Relaxed structures: ZrAlB4

One point defect at a time was put into ZrAlB4: Zr-on-Al antisite; Zr vacancy; Al-on-Zr antisite. The perfect cell has 24 atoms. Its lattice was held, and the atoms relaxed.

A neutral Zr-on-Al antisite in ZrAlB4 (Pmmm), 24-atom cell, relaxed in PBE (VASP):
{"group": "Fmmm", "cell": {"a": 6.844, "b": 10.645, "c": 12.447}, "sites": [["Al", "4b", 0, 0, 0.5], ["Al", "8i", 0, 0, 0.2513], ["B", "16k", 0.25, 0.1638, 0.25], ["B", "16o", 0.2458, 0.1648, 0.5], ["B", "32p", 0.2459, 0.0814, 0.3747], ["Zr", "4a", 0, 0, 0], ["Zr", "16m", 0, 0.2496, 0.1259]]}

A neutral Zr vacancy in ZrAlB4 (Pmmm), 24-atom cell, relaxed in PBE (VASP):
{"group": "Fmmm", "cell": {"a": 6.844, "b": 10.645, "c": 12.447}, "sites": [["Al", "16m", 0, 0.2451, 0.377], ["B", "16k", 0.25, 0.1691, 0.25], ["B", "16o", 0.2488, 0.1686, 0.5], ["B", "32p", 0.2468, 0.0859, 0.3767], ["Zr", "4a", 0, 0, 0], ["Zr", "8i", 0, 0, 0.2496]]}

A neutral Al-on-Zr antisite in ZrAlB4 (Pmmm), 24-atom cell, relaxed in PBE (VASP):
{"group": "Fmmm", "cell": {"a": 6.844, "b": 10.645, "c": 12.447}, "sites": [["Al", "4b", 0, 0, 0.5], ["Al", "16m", 0, 0.2493, 0.1249], ["B", "16k", 0.25, 0.1686, 0.25], ["B", "16o", 0.2458, 0.1681, 0.5], ["B", "32p", 0.243, 0.0853, 0.3771], ["Zr", "4a", 0, 0, 0], ["Zr", "8i", 0, 0, 0.2477]]}
